Relaxed structures: MnB

Films of MnB with (001) faces were cut to different thicknesses. Each has the bulk's composition, and bare surfaces. The in-plane lattice was held at the bulk's, and all atoms relaxed.

The (001) surface of MnB (Pnma), 4.1 Å film, spin-polarized, relaxed in PBEsol (Quantum ESPRESSO) (doubtful):
8
Lattice="5.3652 0 0 0 2.9616 0 0 0 16.0393" pbc="T T F"
B 5.127 2.221 6.55
Mn 3.596 0.74 6.649
B 0.358 0.74 7.005
Mn 1.648 2.221 7.524
Mn 4.331 2.221 8.516
B 3.041 0.74 9.034
Mn 0.914 0.74 9.39
B 2.445 2.221 9.489

The (001) surface of MnB (Pnma), 6.1 Å film, spin-polarized, relaxed in PBEsol (Quantum ESPRESSO):
12
Lattice="5.3652 0 0 0 2.9616 0 0 0 18.074" pbc="T T F"
Mn 3.699 0.74 6.578
B 5.17 2.221 6.635
B 0.287 0.74 7.328
Mn 1.746 2.221 7.514
B 2.889 0.74 8.571
Mn 4.39 2.221 8.581
Mn 0.975 0.74 9.493
B 2.476 2.221 9.503
Mn 3.619 0.74 10.56
B 5.078 2.221 10.746
B 0.195 0.74 11.439
Mn 1.666 2.221 11.496

The (001) surface of MnB (Pnma), 8.1 Å film, spin-polarized, relaxed in PBEsol (Quantum ESPRESSO):
16
Lattice="5.3652 0 0 0 2.9616 0 0 0 20.1087" pbc="T T F"
Mn 3.681 0.74 6.585
B 5.158 2.221 6.624
B 0.272 0.74 7.312
Mn 1.733 2.221 7.525
B 2.865 0.74 8.587
Mn 4.358 2.221 8.565
Mn 0.927 0.74 9.523
B 2.466 2.221 9.522
Mn 3.61 0.74 10.585
B 5.149 2.221 10.586
B 0.182 0.74 11.521
Mn 1.676 2.221 11.543
Mn 4.416 2.221 12.583
B 2.955 0.74 12.796
Mn 0.999 0.74 13.523
B 2.475 2.221 13.485
